Relaxed structures: BaFeO3

In BaFeO3, one Fe atom in 7 was replaced by V, Cr or Sb. All runs used one cell of 35 atoms, in which the atoms and the lattice relaxed.

V substituting for Fe in BaFeO3 (Pm-3m), 1 in 7, spin-polarized, relaxed in r2SCAN:
{"group": "R-3", "cell": {"a": 14.772, "c": 6.837}, "sites": [["Ba", "3a", 0, 0, 0], ["Ba", "18f", 0.0477, 0.2381, 0.667], ["Fe", "18f", 0.0483, 0.2397, 0.1636], ["O", "9e", 0, 0.5, 0], ["O", "18f", 0.0234, 0.6184, 0.331], ["O", "18f", 0.0236, 0.1151, 0.3391], ["O", "18f", 0.0692, 0.8555, 0.9975], ["V", "3b", 0, 0, 0.5]]}

V substituting for Fe in BaFeO3 (Pm-3m), 1 in 7, spin-polarized, relaxed in PBEsol:
{"group": "R-3", "cell": {"a": 14.571, "c": 6.748}, "sites": [["Ba", "3a", 0, 0, 0], ["Ba", "18f", 0.0478, 0.2387, 0.6674], ["Fe", "18f", 0.0484, 0.2396, 0.1639], ["O", "9e", 0, 0.5, 0], ["O", "18f", 0.0217, 0.6168, 0.3278], ["O", "18f", 0.0239, 0.1167, 0.3373], ["O", "18f", 0.068, 0.8548, 0.9961], ["V", "3b", 0, 0, 0.5]]}

Cr substituting for Fe in BaFeO3 (Pm-3m), 1 in 7, spin-polarized, relaxed in r2SCAN:
35
Lattice="3.9737 -3.9739 -4.0363 -3.9977 0.0036 -8.1005 7.9625 3.9743 0.0149" pbc="T T T"
Cr 1.699 -1.939 -10.285
O 4.219 -1.966 -10.121
O -0.034 -1.915 -10.082
O 5.965 0.245 -10.116
O 2.035 -0.252 -9.999
Ba 3.977 -0.024 -8.103
Ba 7.902 0.027 -8.072
Ba -0.041 0.014 -8.034
O 2.031 1.975 -8.003
O 1.913 -1.986 -7.82
O 5.936 2.04 -7.799
Fe 5.949 -2.027 -6.177
Fe 1.919 -1.965 -6.059
O 4.151 -2.039 -6.085
O 5.972 -0.162 -6.055
Fe 2.007 1.943 -6.099
O 1.998 -0.125 -6.041
O 9.889 0.04 -6.007
Fe 5.938 1.859 -6.022
O 3.994 2.008 -6.032
O 7.757 1.998 -5.96
O -1.966 0.389 -5.918
O 2.034 1.989 -4.191
O 1.976 -1.975 -4.14
Ba 3.926 0.02 -4.113
Ba -0.046 0.053 -4.069
Ba 7.938 -0.027 -4.015
O 5.911 1.946 -4.034
O 5.91 -1.985 -3.892
Fe 1.869 -1.954 -2.196
Fe 5.894 2.097 -2.062
O 2.002 -0.027 -2.045
O 3.943 1.921 -1.995
O 7.971 2.014 -2.031
Ba 7.929 3.922 -0.027

Cr substituting for Fe in BaFeO3 (Pm-3m), 1 in 7, spin-polarized, relaxed in PBEsol:
35
Lattice="3.9115 -3.93 -3.9095 -3.9298 -0.0007 -7.8366 7.8339 3.9275 0.0132" pbc="T T T"
Cr 1.732 -1.959 -9.912
O 0.003 -1.955 -9.798
O 4.084 -1.946 -9.798
O 5.882 0.028 -9.776
O 1.993 -0.251 -9.72
O 1.951 1.957 -7.96
O 5.871 -1.962 -7.778
Ba -0.009 0.014 -7.785
Ba 3.887 -0.019 -7.821
Ba 7.809 -0.004 -7.792
O 1.896 -1.939 -7.697
O 5.836 1.97 -7.733
O 3.947 -1.981 -5.854
Fe 5.846 -1.996 -5.905
Fe 1.966 -1.945 -5.865
O 1.974 0.042 -5.86
O 9.755 0.037 -5.857
Fe 5.874 1.835 -5.864
O 5.855 -0.065 -5.839
O -1.92 0.265 -5.784
Fe 1.954 1.971 -5.827
O 3.894 1.997 -5.849
O 7.714 1.975 -5.826
O 1.936 -1.955 -3.98
Ba -0.02 0.024 -3.921
Ba 3.858 0.034 -3.938
Ba 7.831 0 -3.889
O 5.828 1.94 -3.858
O 5.837 -1.977 -3.822
O 7.793 1.969 -1.965
Fe 9.705 1.964 -1.952
Fe 5.843 2.073 -1.951
O 1.949 -0.021 -1.935
O 3.895 1.936 -1.932
Ba 7.784 3.882 -0.015

Sb substituting for Fe in BaFeO3 (Pm-3m), 1 in 7, spin-polarized, relaxed in r2SCAN:
{"group": "R-3", "cell": {"a": 14.893, "c": 6.901}, "sites": [["Ba", "3a", 0, 0, 0], ["Ba", "18f", 0.0484, 0.2411, 0.6688], ["Fe", "18f", 0.0504, 0.2405, 0.1613], ["O", "9e", 0, 0.5, 0], ["O", "18f", 0.019, 0.6142, 0.322], ["O", "18f", 0.0254, 0.1203, 0.3331], ["O", "18f", 0.0658, 0.8527, 0.993], ["Sb", "3b", 0, 0, 0.5]]}

Sb substituting for Fe in BaFeO3 (Pm-3m), 1 in 7, spin-polarized, relaxed in PBEsol:
{"group": "R-3", "cell": {"a": 14.717, "c": 6.821}, "sites": [["Ba", "3a", 0, 0, 0], ["Ba", "18f", 0.0483, 0.2412, 0.669], ["Fe", "18f", 0.0498, 0.241, 0.161], ["O", "9e", 0, 0.5, 0], ["O", "18f", 0.0198, 0.615, 0.3241], ["O", "18f", 0.0255, 0.1215, 0.3315], ["O", "18f", 0.0657, 0.8524, 0.9936], ["Sb", "3b", 0, 0, 0.5]]}
